ScIn5N6 (P-4m2)

This crystal was modelled from ScAl5N6 (P-4m2; itself made from AlN by substitution) by replacing Al by In.

The geometry is from r2SCAN (VASP, 520 eV cutoff) under symmetry constraints. Single-point runs followed with the hybrid HSE06 (VASP). Values from PBEsol (VASP) follow a separate relaxation.

Computing times, on virtual CPUs of a shared Intel Xeon server
Method | k-points | One run
r2SCAN (VASP) | 8×8×2 | 3.1 min on 2 CPUs
PBEsol (VASP) | 8×8×2 | 3.1 min on 1 CPU
SCAN (VASP) | 8×8×2 | 18 min on 1 CPU
TASK (VASP) | 8×8×2 | 32 min on 1 CPU
r2SCAN50 (VASP) | 4×4×1 | 16 min on 4 CPUs
HSE06 (VASP) | 4×4×1 | 12 min on 4 CPUs
One run is the wall time to compute the 12-atom cell from scratch, at fixed geometry with those k-points, plus any analysis of its bands, orbitals and charges, which differs between methods.

data_ScIn5N6
_symmetry_space_group_name_H-M 'P-4m2'
_symmetry_Int_Tables_number 115
_cell_length_a 3.532
_cell_length_b 3.532
_cell_length_c 14.876
_cell_angle_alpha 90
_cell_angle_beta 90
_cell_angle_gamma 90
loop_
_atom_site_label
_atom_site_fract_x
_atom_site_fract_y
_atom_site_fract_z
N1 0 0.5 0.0774
N2 0.5 0 0.2472
N3 0 0.5 0.4157
In1 0 0 0.1626
In2 0.5 0.5 0.3314
In3 0 0 0.5
Sc1 0.5 0.5 0

Sc has 4 N at 2.11 Å; In has 4 N at 2.16 to 2.17 Å.

At 0 K, r2SCAN finds no imaginary vibration at the zone centre.

Property | r2SCAN | HSE06 | PBEsol
Band gap (eV) | 0.42 | 1.03 | 0.10
Formation energy (eV/atom) | −0.406 | n/a | −0.300
Volume per atom (Å³) | 15.46 | n/a | 15.29
Harmonic-mean electron mass (m_e) | 0.089 | n/a | n/a
Harmonic-mean hole mass (m_e) | 0.53 | n/a | n/a

In r2SCAN the gap is indirect; the valence edge is mainly N p; the conduction edge is mainly In s and N s. r2SCAN50 typically makes a semiconductor's gap 2.2 eV too wide. The hybrid r2SCAN50 in the program VASP disagrees on the band gap, giving 3.58 eV.